Relaxed structures: Cu3Sn2Bi

In Cu3Sn2Bi, one Bi atom in 6 was replaced by Ag or Pb. All runs used one cell of 36 atoms, in which the atoms and the lattice relaxed.

Ag substituting for Bi in Cu3Sn2Bi (P-3m1), 1 in 6, relaxed in PBE (VASP):
{"group": "P31m", "cell": {"a": 7.347, "c": 15.397}, "sites": [["Ag", "1a", 0, 0, 0.9116], ["Bi", "2b", "1/3", "2/3", 0.9117], ["Bi", "3c", 0, 0.3317, 0.0846], ["Cu", "3c", 0, 0.6633, 0.6642], ["Cu", "3c", 0, 0.6653, 0.1726], ["Cu", "3c", 0, 0.6662, 0.3367], ["Cu", "3c", 0, 0.6671, 0.5002], ["Cu", "3c", 0, 0.6737, 0.9978], ["Cu", "3c", 0, 0.6746, 0.828], ["Sn", "1a", 0, 0, 0.2555], ["Sn", "1a", 0, 0, 0.5835], ["Sn", "2b", "1/3", "2/3", 0.2556], ["Sn", "2b", "1/3", "2/3", 0.5821], ["Sn", "3c", 0, 0.3308, 0.7473], ["Sn", "3c", 0, 0.3328, 0.4189]]}

Pb substituting for Bi in Cu3Sn2Bi (P-3m1), 1 in 6, relaxed in PBE (VASP):
{"group": "P31m", "cell": {"a": 7.395, "c": 15.412}, "sites": [["Bi", "2b", "1/3", "2/3", 0.9127], ["Bi", "3c", 0, 0.3316, 0.0872], ["Cu", "3c", 0, 0.6652, 0.8262], ["Cu", "3c", 0, 0.6652, 0.0002], ["Cu", "3c", 0, 0.6661, 0.1736], ["Cu", "3c", 0, 0.6663, 0.6632], ["Cu", "3c", 0, 0.6665, 0.4999], ["Cu", "3c", 0, 0.6665, 0.3369], ["Pb", "1a", 0, 0, 0.9123], ["Sn", "1a", 0, 0, 0.257], ["Sn", "1a", 0, 0, 0.5804], ["Sn", "2b", "1/3", "2/3", 0.256], ["Sn", "2b", "1/3", "2/3", 0.5815], ["Sn", "3c", 0, 0.3319, 0.7438], ["Sn", "3c", 0, 0.3336, 0.4189]]}
